LaCuSb2O7Cl (P4/mmm)

LaCuSb2O7Cl was derived from LaCuTa2O7Cl (P4/mmm) by replacing Ta by Sb.

r2SCAN: meta-GGA DFT (VASP), gave the structure
PBEsol: plane-wave DFT (VASP), relaxed for itself
SevenNet-l3i5: machine-learned potential, relaxed for itself
MS0: meta-GGA DFT (VASP), at the r2SCAN geometry

Computing times, on virtual CPUs of a shared Intel Xeon server
Method | k-points | One run
r2SCAN (VASP) | 9×9×3 | not given
r2SCAN (GPAW) | 9×9×3 | 10 min on 8 CPUs
PBEsol (VASP) | 9×9×3 | not given
MS0 (VASP) | 9×9×3 | not given
HSE12s (VASP) | 5×5×2 | not given
HSE06 (VASP) | 5×5×2 | not given
SevenNet-l3i5 | n/a | under 1 s on 1 CPU
One run is the wall time to compute the 12-atom cell from scratch, at fixed geometry with those k-points, plus any analysis of its bands, orbitals and charges, which differs between methods.

A machine-learned potential finds that this structure, once disturbed, distorts and gains at least 44 meV per atom. r2SCAN tends to overstate a metal's moments. MS0 is the first meta-GGA “made simple”. The density of states is a broadened average over interpolated bands, and can be 20% or more from the value at the Fermi level itself. The spins were started parallel, and another order may lie lower. A review of the runs doubts the density of states from PBEsol (VASP), as the average over energy may be far from the value at the Fermi level itself, and can even change the other way.

The crystal is tetragonal (P4/mmm). Its primitive cell in POSCAR format:
LaCuSb2O7Cl
1.0
3.8788 0 0
0 3.8788 0
0 0 11.755
O Cl Cu La Sb
7 1 1 1 2
Direct
0.5 0.5 0
0.5 0.5 0.345
0.5 0.5 0.655
0 0.5 0.1481
0 0.5 0.8519
0.5 0 0.1481
0.5 0 0.8519
0 0 0.5
0.5 0.5 0.5
0 0 0
0.5 0.5 0.1904
0.5 0.5 0.8096

Property | r2SCAN | PBEsol | SevenNet-l3i5 | MS0
Formation energy (eV/atom) | −1.759 | −1.603 | n/a | n/a
Spin moment per atom (μB) | 0.09 | 0.09 | n/a | 0.00
Volume per atom (Å³) | 14.74 | 14.79 | 15.15 | n/a
Bulk modulus (GPa) | n/a | n/a | 129 | n/a
Density of states within 0.4 eV of E_F (states/eV per atom) | 0.11 | 0.51 | n/a | 0.22

It has no band gap in r2SCAN. PBEsol+DMFT in the program w2dynamics has no result, as its Monte Carlo chains stayed in different states.

At 0 K, SevenNet-l3i5 finds it unstable, with imaginary vibration at the zone centre (down to 130i cm⁻¹).